Relaxed structures: GaN

One point defect at a time was put into strained GaN: N vacancy; Li interstitial; H interstitial. The perfect cell has 36 atoms. Its lattice was held, and the atoms relaxed.

GaN (P63mc), under +2% of biaxial strain in the (0001) plane, relaxed in PBEsol:
{"group": "P6_3mc", "cell": {"a": 3.245, "c": 5.136}, "sites": [["Ga", "2b", "1/3", "2/3", 0.9968], ["N", "2b", "1/3", "2/3", 0.3782]]}

GaN (P63mc), under +2% of biaxial strain in the (0001) plane, relaxed in r2SCAN+D3(BJ):
{"group": "P6_3mc", "cell": {"a": 3.245, "c": 5.113}, "sites": [["Ga", "2b", "1/3", "2/3", 0.9964], ["N", "2b", "1/3", "2/3", 0.3786]]}

A neutral N vacancy in GaN (P63mc), under +2% of biaxial strain in the (0001) plane, 36-atom cell, spin-polarized, relaxed in PBEsol:
{"group": "R3m", "cell": {"a": 9.735, "c": 15.409}, "sites": [["Ga", "3a", 0, 0, 0.062], ["Ga", "3a", 0, 0, 0.3875], ["Ga", "3a", 0, 0, 0.7212], ["Ga", "9b", 0.2206, 0.1103, 0.8889], ["Ga", "9b", 0.2217, 0.1109, 0.5544], ["Ga", "9b", 0.2218, 0.1109, 0.2191], ["Ga", "18c", 0.0002, 0.3342, 0.0542], ["N", "3a", 0, 0, 0.5144], ["N", "3a", 0, 0, 0.8483], ["N", "9b", 0.2208, 0.1104, 0.0166], ["N", "9b", 0.2213, 0.1107, 0.3467], ["N", "9b", 0.2218, 0.1109, 0.6814], ["N", "18c", 0.0005, 0.3345, 0.1814]]}

A neutral N vacancy in GaN (P63mc), under +2% of biaxial strain in the (0001) plane, 36-atom cell, spin-polarized, relaxed in r2SCAN+D3(BJ):
{"group": "R3m", "cell": {"a": 9.735, "c": 15.338}, "sites": [["Ga", "3a", 0, 0, 0.0635], ["Ga", "3a", 0, 0, 0.3871], ["Ga", "3a", 0, 0, 0.7211], ["Ga", "9b", 0.2205, 0.1102, 0.8889], ["Ga", "9b", 0.2217, 0.1108, 0.2186], ["Ga", "9b", 0.2217, 0.1109, 0.5541], ["Ga", "18c", 0.0002, 0.3342, 0.0541], ["N", "3a", 0, 0, 0.5143], ["N", "3a", 0, 0, 0.8484], ["N", "9b", 0.2206, 0.1103, 0.0169], ["N", "9b", 0.2215, 0.1107, 0.3467], ["N", "9b", 0.2218, 0.1109, 0.6814], ["N", "18c", 0.0004, 0.3351, 0.1816]]}

A neutral Li interstitial in GaN (P63mc), under +2% of biaxial strain in the (0001) plane, 36-atom cell, relaxed in PBEsol:
{"group": "R3m", "cell": {"a": 9.735, "c": 15.409}, "sites": [["Ga", "9b", 0.102, 0.551, 0.0022], ["Ga", "9b", 0.1101, 0.5551, 0.6652], ["Ga", "9b", 0.1105, 0.221, 0.6643], ["Ga", "9b", 0.2169, 0.4337, 0.8273], ["Ga", "9b", 0.2217, 0.1109, 0.8333], ["Ga", "9b", 0.2218, 0.4437, 0.1654], ["Li", "3a", 0, 0, 0.2442], ["N", "9b", 0.1086, 0.2171, 0.7912], ["N", "9b", 0.1101, 0.555, 0.1273], ["N", "9b", 0.1105, 0.221, 0.126], ["N", "9b", 0.2182, 0.1091, 0.291], ["N", "9b", 0.2203, 0.1101, 0.6252], ["N", "9b", 0.2221, 0.4442, 0.6265]]}

A neutral Li interstitial in GaN (P63mc), under +2% of biaxial strain in the (0001) plane, 36-atom cell, relaxed in r2SCAN+D3(BJ):
{"group": "R3m", "cell": {"a": 9.735, "c": 15.338}, "sites": [["Ga", "9b", 0.102, 0.551, 0.0021], ["Ga", "9b", 0.1101, 0.555, 0.6651], ["Ga", "9b", 0.1105, 0.2209, 0.6642], ["Ga", "9b", 0.2169, 0.4337, 0.8272], ["Ga", "9b", 0.2217, 0.1108, 0.8331], ["Ga", "9b", 0.2219, 0.4437, 0.1653], ["Li", "3a", 0, 0, 0.244], ["N", "9b", 0.1086, 0.2172, 0.7914], ["N", "9b", 0.1101, 0.555, 0.1274], ["N", "9b", 0.1105, 0.221, 0.1261], ["N", "9b", 0.218, 0.109, 0.291], ["N", "9b", 0.2203, 0.1102, 0.6254], ["N", "9b", 0.2221, 0.4442, 0.6266]]}

A neutral H interstitial in GaN (P63mc), under +2% of biaxial strain in the (0001) plane, 36-atom cell, relaxed in PBEsol:
{"group": "R3m", "cell": {"a": 9.735, "c": 15.409}, "sites": [["Ga", "3a", 0, 0, 0.011], ["Ga", "3a", 0, 0, 0.3908], ["Ga", "3a", 0, 0, 0.7239], ["Ga", "9b", 0.2171, 0.4341, 0.5508], ["Ga", "9b", 0.2192, 0.4383, 0.8931], ["Ga", "9b", 0.2218, 0.1109, 0.5574], ["Ga", "18c", 0.0005, 0.3325, 0.056], ["H", "3a", 0, 0, 0.1334], ["N", "3a", 0, 0, 0.1999], ["N", "3a", 0, 0, 0.5176], ["N", "3a", 0, 0, 0.8553], ["N", "9b", 0.2195, 0.4391, 0.6791], ["N", "9b", 0.2218, 0.4436, 0.0185], ["N", "9b", 0.2222, 0.4443, 0.3516], ["N", "18c", 0.0016, 0.3315, 0.1825]]}

A neutral H interstitial in GaN (P63mc), under +2% of biaxial strain in the (0001) plane, 36-atom cell, relaxed in r2SCAN+D3(BJ):
{"group": "R3m", "cell": {"a": 9.735, "c": 15.338}, "sites": [["Ga", "3a", 0, 0, 0.0119], ["Ga", "3a", 0, 0, 0.3906], ["Ga", "3a", 0, 0, 0.7237], ["Ga", "9b", 0.2172, 0.4343, 0.5508], ["Ga", "9b", 0.2191, 0.4382, 0.8929], ["Ga", "9b", 0.2219, 0.1109, 0.5572], ["Ga", "18c", 0.0004, 0.3325, 0.0558], ["H", "3a", 0, 0, 0.1339], ["N", "3a", 0, 0, 0.2], ["N", "3a", 0, 0, 0.5177], ["N", "3a", 0, 0, 0.8553], ["N", "9b", 0.2197, 0.4393, 0.6791], ["N", "9b", 0.2217, 0.4435, 0.0186], ["N", "9b", 0.2222, 0.4444, 0.3516], ["N", "18c", 0.0015, 0.3315, 0.1826]]}
